Relaxed structures: Na2AgAuSe2

In Na2AgAuSe2, every Au atom was replaced by Cu or In. Each began in the structure of Na2AgAuSe2, and the atoms and the lattice relaxed within its symmetry.

Na2AgAuSe2 (P-6m2), relaxed in TM (VASP):
{"group": "P-6m2", "cell": {"a": 4.462, "c": 7.51}, "sites": [["Ag", "1a", 0, 0, 0], ["Au", "1d", "1/3", "2/3", 0.5], ["Na", "2i", "2/3", "1/3", 0.2322], ["Se", "1b", 0, 0, 0.5], ["Se", "1c", "1/3", "2/3", 0]]}

Na2AgCuSe2 (P-6m2), relaxed in PBEsol (our DFT code):
{"group": "P-6m2", "cell": {"a": 4.277, "c": 7.989}, "sites": [["Ag", "1a", 0, 0, 0], ["Cu", "1d", "1/3", "2/3", 0.5], ["Na", "2i", "2/3", "1/3", 0.2532], ["Se", "1b", 0, 0, 0.5], ["Se", "1c", "1/3", "2/3", 0]]}

Na2AgCuSe2 (P-6m2), relaxed in HSE06 (our DFT code):
{"group": "P-6m2", "cell": {"a": 4.344, "c": 7.994}, "sites": [["Ag", "1a", 0, 0, 0], ["Cu", "1d", "1/3", "2/3", 0.5], ["Na", "2i", "2/3", "1/3", 0.2525], ["Se", "1b", 0, 0, 0.5], ["Se", "1c", "1/3", "2/3", 0]]}

Na2AgInSe2 (P-6m2), unstable to distortion according to a learned potential, relaxed in PBEsol (our DFT code):
{"group": "P-6m2", "cell": {"a": 4.883, "c": 6.601}, "sites": [["Ag", "1a", 0, 0, 0], ["In", "1d", "1/3", "2/3", 0.5], ["Na", "2i", "2/3", "1/3", 0.2409], ["Se", "1b", 0, 0, 0.5], ["Se", "1c", "1/3", "2/3", 0]]}

Na2AgInSe2 (P-6m2), unstable to distortion according to a learned potential, relaxed in WC (GPAW):
{"group": "P-6m2", "cell": {"a": 4.889, "c": 6.614}, "sites": [["Ag", "1a", 0, 0, 0], ["In", "1d", "1/3", "2/3", 0.5], ["Na", "2i", "2/3", "1/3", 0.2408], ["Se", "1b", 0, 0, 0.5], ["Se", "1c", "1/3", "2/3", 0]]}

Na2AgInSe2 (P-6m2), unstable to distortion according to a learned potential, relaxed in TM (VASP):
{"group": "P-6m2", "cell": {"a": 4.912, "c": 6.478}, "sites": [["Ag", "1a", 0, 0, 0], ["In", "1d", "1/3", "2/3", 0.5], ["Na", "2i", "2/3", "1/3", 0.2365], ["Se", "1b", 0, 0, 0.5], ["Se", "1c", "1/3", "2/3", 0]]}

Na2AgInSe2 (P-6m2), unstable to distortion according to a learned potential, relaxed in HSE06 (our DFT code):
{"group": "P-6m2", "cell": {"a": 4.925, "c": 6.908}, "sites": [["Ag", "1a", 0, 0, 0], ["In", "1d", "1/3", "2/3", 0.5], ["Na", "2i", "2/3", "1/3", 0.2436], ["Se", "1b", 0, 0, 0.5], ["Se", "1c", "1/3", "2/3", 0]]}

Na2AgInSe2 (P-6m2), unstable to distortion according to a learned potential, relaxed in LDA (SIESTA):
{"group": "P-6m2", "cell": {"a": 4.881, "c": 6.355}, "sites": [["Ag", "1a", 0, 0, 0], ["In", "1d", "1/3", "2/3", 0.5], ["Na", "2i", "2/3", "1/3", 0.2406], ["Se", "1b", 0, 0, 0.5], ["Se", "1c", "1/3", "2/3", 0]]}

Na2AgInSe2 (P-6m2), held on the lattice of Na2AgAuSe2, relaxed in r2SCAN (our DFT code):
{"group": "P-6m2", "cell": {"a": 4.453, "c": 7.929}, "sites": [["Ag", "1a", 0, 0, 0], ["In", "1d", "1/3", "2/3", 0.5], ["Na", "2i", "2/3", "1/3", 0.2327], ["Se", "1b", 0, 0, 0.5], ["Se", "1c", "1/3", "2/3", 0]]}

Na2AgInSe2 (P-6m2), held on the lattice of Na2AgAuSe2, relaxed in PBEsol (our DFT code):
{"group": "P-6m2", "cell": {"a": 4.409, "c": 7.967}, "sites": [["Ag", "1a", 0, 0, 0], ["In", "1d", "1/3", "2/3", 0.5], ["Na", "2i", "2/3", "1/3", 0.2315], ["Se", "1b", 0, 0, 0.5], ["Se", "1c", "1/3", "2/3", 0]]}

Na2AgInSe2 (P-6m2), held on the lattice of Na2AgAuSe2, relaxed in HSE06 (our DFT code):
{"group": "P-6m2", "cell": {"a": 4.456, "c": 8.073}, "sites": [["Ag", "1a", 0, 0, 0], ["In", "1d", "1/3", "2/3", 0.5], ["Na", "2i", "2/3", "1/3", 0.232], ["Se", "1b", 0, 0, 0.5], ["Se", "1c", "1/3", "2/3", 0]]}
